Relaxed structures: BaMgC2O6

The crystal structure of BaMgC2O6 was changed from R-3m to R32 or C2/c. The composition was held, and the atoms and the lattice relaxed within each structure's symmetry.

BaMgC2O6 (R-3m), started as R-3m, relaxed in LDA (Quantum ESPRESSO):
{"group": "R-3m", "cell": {"a": 4.98, "c": 16.121}, "sites": [["Ba", "3a", 0, 0, 0], ["C", "6c", 0, 0, 0.2414], ["Mg", "3b", 0, 0, 0.5], ["O", "18h", 0.0366, 0.5183, 0.9103]]}

BaMgC2O6 (R-3c), relaxed in PBE (VASP):
{"group": "R-3c", "cell": {"a": 5.056, "c": 34.365}, "sites": [["Ba", "6a", 0, 0, 0.25], ["C", "12c", 0, 0, 0.1312], ["Mg", "6b", 0, 0, 0], ["O", "36f", 0.0437, 0.4677, 0.7968]]}

BaMgC2O6 (R-3c), relaxed in LDA (Quantum ESPRESSO):
{"group": "R-3c", "cell": {"a": 4.974, "c": 32.538}, "sites": [["Ba", "6a", 0, 0, 0.25], ["C", "12c", 0, 0, 0.1301], ["Mg", "6b", 0, 0, 0], ["O", "36f", 0.0392, 0.4819, 0.2957]]}
